Relaxed structures: HgS

In HgS, one S atom in 18 (site 1 of 3) was replaced by F or As. All runs used one cell of 36 atoms, in which the atoms and the lattice relaxed.

F substituting for S (site 1 of 3) in HgS (P63mc), 1 in 18, relaxed in PBEsol (Quantum ESPRESSO):
36
Lattice="-0.0034 7.2719 -0.0439 -6.2706 -3.633 -0.0023 0.0792 -0.124 20.3331" pbc="T T T"
Hg -3.759 0.187 0.134
Hg -6.228 3.039 0.147
S -6.23 3.561 2.549
S -2.064 3.584 2.454
S -4.132 -0.056 2.559
Hg -0.008 2.393 3.334
Hg -4.115 2.377 3.437
Hg -2.064 5.97 3.42
S -6.218 -1.28 5.882
S -2.039 5.987 5.938
S -4.124 2.356 5.953
Hg -4.154 4.793 6.746
Hg -6.221 1.122 6.767
Hg -2.02 1.152 6.784
S -6.227 1.14 9.318
S -2.04 1.148 9.333
S -4.146 4.786 9.295
Hg -4.135 -0.066 10.143
Hg -6.23 3.566 10.111
Hg -2.063 3.574 10.123
S -4.126 -0.059 12.719
S 0.035 -0.085 12.732
S -2.1 3.589 12.702
Hg -2.026 1.18 13.492
Hg 0.022 4.749 13.457
Hg -4.194 -2.455 13.56
S -2.041 1.194 16.098
S 0.005 4.775 16.059
S -4.216 -2.439 16.168
Hg -2.074 -1.232 16.696
Hg -4.182 2.381 16.66
Hg -0.008 2.421 16.96
S -4.06 2.246 19.31
F -0.186 2.668 19.271
S -1.979 5.906 19.298
Hg -2.131 3.571 20.28

As substituting for S (site 1 of 3) in HgS (P63mc), 1 in 18, spin-polarized, relaxed in PBEsol (Quantum ESPRESSO):
{"group": "P31m", "cell": {"a": 7.221, "c": 20.413}, "sites": [["As", "1a", 0, 0, 0.9577], ["Hg", "1a", 0, 0, 0.1651], ["Hg", "1a", 0, 0, 0.8328], ["Hg", "2b", "1/3", "2/3", 0.1681], ["Hg", "2b", "1/3", "2/3", 0.8341], ["Hg", "3c", 0, 0.3317, 0.3332], ["Hg", "3c", 0, 0.3354, 0.666], ["Hg", "3c", 0, 0.6666, 0.4994], ["Hg", "3c", 0, 0.6685, 0.0001], ["S", "1a", 0, 0, 0.291], ["S", "2b", "1/3", "2/3", 0.293], ["S", "2b", "1/3", "2/3", 0.9593], ["S", "3c", 0, 0.3333, 0.4582], ["S", "3c", 0, 0.3356, 0.7902], ["S", "3c", 0, 0.6639, 0.1265], ["S", "3c", 0, 0.6682, 0.6244]]}
